Relaxed structures: Li4Sr3Ge2N6

In Li4Sr3Ge2N6, a fraction x of the Ge atoms was replaced by Sn. Every composition used one cell of 15 atoms with 2 of these sites, and the atoms and the lattice relaxed.

Li4Sr3Ge2N6 (C2/m), relaxed in BEEF-vdW (VASP):
{"group": "C2/m", "cell": {"a": 6.196, "b": 10.115, "c": 6.362, "beta": 91.34}, "sites": [["Ge", "4i", 0.111, 0.5, 0.3195], ["Li", "8j", 0.1363, 0.3201, 0.8807], ["N", "4i", 0.2009, 0.5, 0.632], ["N", "8j", 0.2031, 0.3437, 0.1971], ["Sr", "2a", 0, 0, 0], ["Sr", "4h", 0, 0.1883, 0.5]]}

Li4Sr3Ge2N6 (C2/m), relaxed in LDA (SIESTA):
{"group": "C2/m", "cell": {"a": 6.085, "b": 9.905, "c": 6.237, "beta": 91.48}, "sites": [["Ge", "4i", 0.1142, 0.5, 0.3202], ["Li", "8j", 0.1375, 0.3222, 0.8793], ["N", "4i", 0.2037, 0.5, 0.6357], ["N", "8j", 0.2057, 0.342, 0.1975], ["Sr", "2a", 0, 0, 0], ["Sr", "4h", 0, 0.1904, 0.5]]}

Li4Sr3SnGeN6 (Cm), relaxed in PBEsol (our DFT code):
{"group": "Cm", "cell": {"a": 6.133, "b": 10.384, "c": 6.382, "beta": 92.71}, "sites": [["Ge", "2a", 0.1189, 0.5, 0.3109], ["Li", "4b", 0.1254, 0.3064, 0.8984], ["Li", "4b", 0.3567, 0.1759, 0.1281], ["N", "2a", 0.2345, 0.5, 0.6144], ["N", "2a", 0.3025, 0, 0.3449], ["N", "4b", 0.2087, 0.3471, 0.1955], ["N", "4b", 0.2941, 0.1663, 0.8059], ["Sn", "2a", 0.4, 0, 0.6817], ["Sr", "2a", 0.4842, 0.5, 0.9908], ["Sr", "4b", 0.4951, 0.3142, 0.5006]]}

Li4Sr3SnGeN6 (Cm), relaxed in BEEF-vdW (VASP):
{"group": "Cm", "cell": {"a": 6.23, "b": 10.526, "c": 6.477, "beta": 92.71}, "sites": [["Ge", "2a", 0.1174, 0.5, 0.3105], ["Li", "4b", 0.124, 0.3038, 0.9017], ["Li", "4b", 0.3562, 0.175, 0.1263], ["N", "2a", 0.235, 0.5, 0.613], ["N", "2a", 0.3031, 0, 0.346], ["N", "4b", 0.2062, 0.3471, 0.1952], ["N", "4b", 0.2969, 0.1663, 0.8078], ["Sn", "2a", 0.4032, 0, 0.6837], ["Sr", "2a", 0.4797, 0.5, 0.9875], ["Sr", "4b", 0.4975, 0.315, 0.4987]]}

Li4Sr3SnGeN6 (Cm), relaxed in LDA (SIESTA):
{"group": "Cm", "cell": {"a": 6.105, "b": 10.311, "c": 6.342, "beta": 92.67}, "sites": [["Ge", "2a", 0.1194, 0.5, 0.3099], ["Li", "4b", 0.1254, 0.3077, 0.8971], ["Li", "4b", 0.3557, 0.1759, 0.1291], ["N", "2a", 0.2374, 0.5, 0.6179], ["N", "2a", 0.2987, 0, 0.3426], ["N", "4b", 0.2082, 0.3454, 0.1953], ["N", "4b", 0.2944, 0.1679, 0.8065], ["Sn", "2a", 0.3994, 0, 0.6825], ["Sr", "2a", 0.4855, 0.5, 0.9905], ["Sr", "4b", 0.4961, 0.3133, 0.5004]]}

Li4Sr3Sn2N6 (C2/m), relaxed in PBEsol (our DFT code):
{"group": "C2/m", "cell": {"a": 6.138, "b": 10.818, "c": 6.477, "beta": 93.43}, "sites": [["Li", "8j", 0.1337, 0.3086, 0.8864], ["N", "4i", 0.2353, 0.5, 0.6365], ["N", "8j", 0.2086, 0.3379, 0.191], ["Sn", "4i", 0.1028, 0.5, 0.3066], ["Sr", "2a", 0, 0, 0], ["Sr", "4h", 0, 0.1783, 0.5]]}

Li4Sr3Sn2N6 (C2/m), relaxed in r2SCAN (our DFT code):
{"group": "C2/m", "cell": {"a": 6.177, "b": 10.832, "c": 6.515, "beta": 93.46}, "sites": [["Li", "8j", 0.133, 0.3078, 0.8878], ["N", "4i", 0.2324, 0.5, 0.6344], ["N", "8j", 0.2069, 0.338, 0.191], ["Sn", "4i", 0.1023, 0.5, 0.3071], ["Sr", "2a", 0, 0, 0], ["Sr", "4h", 0, 0.1795, 0.5]]}
